Relaxed structures: LaIrGe

In LaIrGe, one Ir atom in 10 was replaced by Cd or Pb. All runs used one cell of 30 atoms, in which the atoms and the lattice relaxed.

Cd substituting for Ir in LaIrGe (I41md), 1 in 10, relaxed in r2SCAN:
30
Lattice="-4.3588 -8.7298 0 -8.7093 4.3607 0 -2.1753 6.5453 -7.2545" pbc="T T T"
La -8.71 0.029 -7.164
La -4.355 4.33 -7.164
La -8.708 8.725 -7.201
Ge -10.886 2.107 -6.126
Ge -10.888 6.613 -6.126
Ge -6.514 -2.186 -6.015
Ge -6.532 2.18 -6.019
Ge -6.551 6.545 -6.015
Ir -10.914 -0.013 -4.877
Ir -6.465 -0.005 -4.889
Ir -6.6 4.364 -4.889
Ir -2.151 4.372 -4.877
Cd -10.887 4.36 -4.823
La -8.712 -2.185 -3.578
La -4.368 -2.252 -3.544
La -8.673 2.124 -3.526
La -4.392 2.235 -3.526
La -8.697 6.611 -3.544
Ge -6.54 -4.391 -2.427
Ge -10.884 0.02 -2.427
Ge -6.521 -0.011 -2.441
Ge -6.543 4.37 -2.441
Ge -2.178 -0.001 -2.208
Ir -8.723 -4.333 -1.319
Ir -8.701 -0.038 -1.319
Ir -4.357 -4.366 -1.243
Ir -4.418 -0.018 -1.209
Ir -8.646 4.377 -1.209
La -10.997 -2.191 -0.04
La -6.427 -2.18 -0.04

Cd substituting for Ir in LaIrGe (I41md), 1 in 10, relaxed in PBEsol:
30
Lattice="-4.3002 -8.6163 0 -8.5892 4.3025 0 -2.1445 6.4594 -7.2418" pbc="T T T"
La -8.587 0.014 -7.165
La -4.298 4.286 -7.165
La -8.587 8.61 -7.204
Ge -10.727 2.083 -6.108
Ge -10.747 6.519 -6.108
Ge -6.433 -2.166 -6.006
Ge -6.442 2.15 -6.001
Ge -6.451 6.466 -6.006
Ir -6.365 -0.012 -4.873
Ir -6.519 4.312 -4.873
Ir -10.774 -0.006 -4.848
Cd -10.737 4.301 -4.814
Ir -2.111 4.306 -4.848
La -8.593 -2.158 -3.584
La -4.314 -2.231 -3.556
La -8.571 6.532 -3.556
La -8.549 2.088 -3.531
La -4.336 2.213 -3.531
Ge -6.452 -4.35 -2.412
Ge -10.733 0.034 -2.412
Ge -6.425 -0.01 -2.441
Ge -6.46 4.311 -2.441
Ge -2.148 -0.001 -2.232
Ir -8.612 -4.263 -1.297
Ir -8.573 -0.053 -1.297
Ir -4.298 -4.309 -1.219
Ir -4.347 -0.014 -1.198
Ir -8.538 4.314 -1.198
La -10.837 -2.158 -0.053
La -6.348 -2.158 -0.053

Pb substituting for Ir in LaIrGe (I41md), 1 in 10, relaxed in r2SCAN:
30
Lattice="-4.369 -8.7098 0 -8.7275 4.3496 0 -2.1793 6.5297 -7.3153" pbc="T T T"
La -8.725 8.703 -7.283
La -8.674 0.018 -7.203
La -4.418 4.33 -7.203
Ge -10.889 2.028 -6.269
Ge -10.93 6.669 -6.269
Ge -6.543 -2.223 -6.062
Ge -6.549 6.571 -6.062
Ge -6.546 2.174 -6.042
Ir -10.949 0.023 -4.894
Ir -6.524 -0.033 -4.931
Pb -10.91 4.349 -4.871
Ir -2.143 4.325 -4.894
Ir -6.568 4.38 -4.931
La -4.397 -2.26 -3.577
La -8.731 -2.181 -3.62
La -8.695 6.608 -3.577
La -8.682 2.113 -3.545
La -4.411 2.235 -3.545
Ge -6.527 -0.025 -2.476
Ge -6.565 4.373 -2.476
Ge -6.549 -4.372 -2.442
Ge -10.913 0.01 -2.442
Ge -2.182 -0.001 -2.16
Ir -8.752 -4.315 -1.362
Ir -8.709 -0.047 -1.362
Ir -4.367 -4.356 -1.225
Ir -4.442 -0.027 -1.2
Ir -8.65 4.375 -1.2
La -11.048 -2.184 -0.022
La -6.414 -2.178 -0.022

Pb substituting for Ir in LaIrGe (I41md), 1 in 10, relaxed in PBEsol:
30
Lattice="-4.3078 -8.5978 0 -8.6052 4.2937 0 -2.1487 6.4457 -7.3054" pbc="T T T"
La -8.603 8.592 -7.29
La -8.547 0.005 -7.207
La -4.361 4.287 -7.207
Ge -10.724 2.006 -6.255
Ge -10.79 6.579 -6.255
Ge -6.452 -2.205 -6.055
Ge -6.457 6.497 -6.055
Ge -6.454 2.146 -6.025
Ir -10.807 0.029 -4.859
Ir -6.419 -0.039 -4.922
Pb -10.757 4.293 -4.866
Ir -6.49 4.331 -4.922
Ir -2.102 4.262 -4.859
La -8.608 -2.153 -3.632
La -4.338 -2.243 -3.588
La -8.571 6.534 -3.588
La -8.553 2.071 -3.549
La -4.356 2.221 -3.549
Ge -6.421 -0.025 -2.481
Ge -6.488 4.317 -2.481
Ge -6.456 -4.326 -2.421
Ge -10.761 0.02 -2.421
Ge -2.152 -0.001 -2.184
Ir -8.642 -4.24 -1.35
Ir -8.575 -0.066 -1.35
Ir -4.306 -4.3 -1.196
Ir -4.367 -0.024 -1.186
Ir -8.542 4.316 -1.186
La -10.884 -2.157 -0.037
La -6.332 -2.149 -0.037
